Relaxed structures: RuRh2Ga3

Films of RuRh2Ga3 were cut with (110) or (101) faces. Each has the bulk's composition, and bare surfaces. Indices refer to the conventional cell of the ordered crystal (P4/mmm). On the cubic axes of the simpler crystal in which Ru and Rh aren't told apart, (110) is of the type {110} and (101) is of the type {310}. The in-plane lattice was held at the bulk's, and all atoms relaxed.

RuRh2Ga3 (P4/mmm), relaxed in r2SCAN+D3(BJ):
{"group": "P4/mmm", "cell": {"a": 2.992, "c": 8.916}, "sites": [["Ga", "1d", 0.5, 0.5, 0.5], ["Ga", "2h", 0.5, 0.5, 0.1614], ["Rh", "2g", 0, 0, 0.3347], ["Ru", "1a", 0, 0, 0]]}

The (110) surface of RuRh2Ga3 (P4/mmm), 8.5 Å film, relaxed in r2SCAN:
24
Lattice="8.9567 0 0 0 4.2506 0 0 0 19.3537" pbc="T T F"
Ga 1.477 0 6.409
Ga 4.478 0 6.409
Ga 7.479 0 6.409
Ru 0 2.125 6.513
Rh 2.988 2.125 6.607
Rh 5.968 2.125 6.607
Ru 0 0 8.65
Ga 1.447 2.125 8.597
Ga 4.478 2.125 8.611
Ga 7.51 2.125 8.597
Rh 2.993 0 8.663
Rh 5.964 0 8.663
Ga 4.478 0 10.743
Ru 0 2.125 10.704
Rh 2.993 2.125 10.691
Rh 5.964 2.125 10.691
Ga 1.447 0 10.756
Ga 7.51 0 10.756
Rh 2.988 0 12.747
Rh 5.968 0 12.747
Ru 0 0 12.841
Ga 1.477 2.125 12.945
Ga 4.478 2.125 12.944
Ga 7.479 2.125 12.945

The (110) surface of RuRh2Ga3 (P4/mmm), 8.5 Å film, relaxed in PBEsol:
24
Lattice="8.9423 0 0 0 4.2358 0 0 0 19.3537" pbc="T T F"
Ga 1.481 0 6.401
Ga 4.471 0 6.391
Ga 7.461 0 6.401
Ru 0 2.118 6.546
Rh 2.984 2.118 6.619
Rh 5.959 2.118 6.619
Ga 1.458 2.118 8.612
Ga 4.471 2.118 8.619
Ga 7.484 2.118 8.612
Ru 0 0 8.652
Rh 2.991 0 8.658
Rh 5.952 0 8.658
Ga 1.458 0 10.742
Ga 4.471 0 10.735
Ga 7.484 0 10.742
Ru 0 2.118 10.702
Rh 2.991 2.118 10.695
Rh 5.952 2.118 10.695
Rh 2.984 0 12.734
Rh 5.959 0 12.734
Ru 0 0 12.808
Ga 1.481 2.118 12.953
Ga 4.471 2.118 12.963
Ga 7.461 2.118 12.953

The (110) surface of RuRh2Ga3 (P4/mmm), 8.5 Å film, relaxed in r2SCAN+D3(BJ):
24
Lattice="8.9157 0 0 0 4.2308 0 0 0 19.3537" pbc="T T F"
Ga 1.473 0 6.405
Ga 4.458 0 6.403
Ga 7.443 0 6.405
Ru 0 2.115 6.516
Rh 2.975 2.115 6.608
Rh 5.941 2.115 6.608
Ru 0 0 8.647
Ga 1.442 2.115 8.602
Ga 4.458 2.115 8.614
Ga 7.474 2.115 8.602
Rh 2.979 0 8.662
Rh 5.937 0 8.662
Ga 4.458 0 10.74
Ru 0 2.115 10.707
Rh 2.979 2.115 10.692
Rh 5.937 2.115 10.692
Ga 1.442 0 10.752
Ga 7.474 0 10.752
Rh 2.975 0 12.745
Rh 5.941 0 12.745
Ru 0 0 12.838
Ga 1.473 2.115 12.949
Ga 7.443 2.115 12.949
Ga 4.458 2.115 12.951

The (101) surface of RuRh2Ga3 (P4/mmm), 8.5 Å film, relaxed in r2SCAN:
18
Lattice="9.4475 0 0 0 3.0056 0 0 0 20.6013" pbc="T T F"
Ga 0.753 1.503 6.625
Rh 5.632 0 6.739
Ga 3.791 1.503 7.35
Ru 8.476 0 7.501
Rh 1.972 0 8.306
Ga 6.626 1.503 8.429
Ga 9.412 1.503 9.332
Rh 4.669 0 9.435
Ru 7.542 0 10.301
Ga 2.818 1.503 10.301
Rh 0.967 0 11.166
Ga 5.671 1.503 11.269
Ga 8.457 1.503 12.172
Rh 3.663 0 12.295
Ru 6.607 0 13.101
Ga 1.845 1.503 13.252
Rh 0.004 0 13.862
Ga 4.882 1.503 13.976

The (101) surface of RuRh2Ga3 (P4/mmm), 8.5 Å film, relaxed in PBEsol:
18
Lattice="9.4306 0 0 0 2.9951 0 0 0 20.6013" pbc="T T F"
Ga 0.746 1.498 6.634
Rh 5.637 0 6.75
Ga 3.784 1.498 7.34
Ru 8.449 0 7.517
Rh 1.969 0 8.314
Ga 6.604 1.498 8.442
Ga 9.406 1.498 9.339
Rh 4.657 0 9.434
Ru 7.528 0 10.301
Ga 2.813 1.498 10.301
Rh 0.969 0 11.167
Ga 5.65 1.498 11.262
Ga 8.452 1.498 12.159
Rh 3.656 0 12.287
Ru 6.608 0 13.084
Ga 1.842 1.498 13.261
Rh 9.419 0 13.851
Ga 4.879 1.498 13.967

The (101) surface of RuRh2Ga3 (P4/mmm), 8.5 Å film, relaxed in r2SCAN+D3(BJ):
18
Lattice="9.4043 0 0 0 2.9916 0 0 0 20.6013" pbc="T T F"
Ga 0.755 1.496 6.62
Rh 5.612 0 6.734
Ga 3.772 1.496 7.349
Ru 8.435 0 7.5
Rh 1.96 0 8.315
Ga 6.592 1.496 8.434
Ga 9.372 1.496 9.332
Rh 4.649 0 9.431
Ru 7.507 0 10.301
Ga 2.805 1.496 10.301
Rh 0.961 0 11.17
Ga 5.642 1.496 11.269
Ga 8.422 1.496 12.167
Rh 3.65 0 12.286
Ru 6.579 0 13.101
Ga 1.838 1.496 13.253
Rh 9.402 0 13.868
Ga 4.855 1.496 13.981
